Relaxed structures: ZnSiO3

A uniaxial stress strained ZnSiO3 along [010]. Positive strain is tensile. The atoms and the rest of the lattice relaxed, so that the only stress is the imposed one.

ZnSiO3 (Ibam), -1% uniaxial strain along [010], relaxed in PBEsol (VASP):
{"group": "Ibam", "cell": {"a": 9.435, "b": 10.81, "c": 5.507}, "sites": [["O", "8f", 0.245, 0.5, 0.25], ["O", "8j", 0.106, 0.1611, 0.5], ["O", "8j", 0.1067, 0.3323, 0], ["Si", "8j", 0.2479, 0.4189, 0], ["Zn", "8g", 0, 0.2472, 0.25]]}

ZnSiO3 (Ibam), -0.5% uniaxial strain along [010], relaxed in PBEsol (VASP):
{"group": "Ibam", "cell": {"a": 9.405, "b": 10.864, "c": 5.502}, "sites": [["O", "8f", 0.2452, 0.5, 0.25], ["O", "8j", 0.1057, 0.1609, 0.5], ["O", "8j", 0.1064, 0.3328, 0], ["Si", "8j", 0.2479, 0.4191, 0], ["Zn", "8g", 0, 0.2473, 0.25]]}

ZnSiO3 (Ibam), +0.5% uniaxial strain along [010], relaxed in PBEsol (VASP):
{"group": "Ibam", "cell": {"a": 9.343, "b": 10.974, "c": 5.492}, "sites": [["O", "8f", 0.2454, 0.5, 0.25], ["O", "8j", 0.1051, 0.1604, 0.5], ["O", "8j", 0.1056, 0.3339, 0], ["Si", "8j", 0.248, 0.4195, 0], ["Zn", "8g", 0, 0.2474, 0.25]]}

ZnSiO3 (Ibam), +1% uniaxial strain along [010], relaxed in PBEsol (VASP):
{"group": "Ibam", "cell": {"a": 9.312, "b": 11.028, "c": 5.487}, "sites": [["O", "8f", 0.2457, 0.5, 0.25], ["O", "8j", 0.1048, 0.1602, 0], ["O", "8j", 0.1053, 0.3345, 0.5], ["Si", "8j", 0.2481, 0.4197, 0.5], ["Zn", "8g", 0, 0.2476, 0.25]]}

ZnSiO3 (Ibam), +1% uniaxial strain along [010], other dimensions held, relaxed in PBEsol (VASP):
{"group": "Ibam", "cell": {"a": 9.373, "b": 11.028, "c": 5.497}, "sites": [["O", "8f", 0.2461, 0.5, 0.25], ["O", "8j", 0.1056, 0.1609, 0], ["O", "8j", 0.1059, 0.3342, 0.5], ["Si", "8j", 0.2482, 0.4195, 0.5], ["Zn", "8g", 0, 0.2478, 0.25]]}
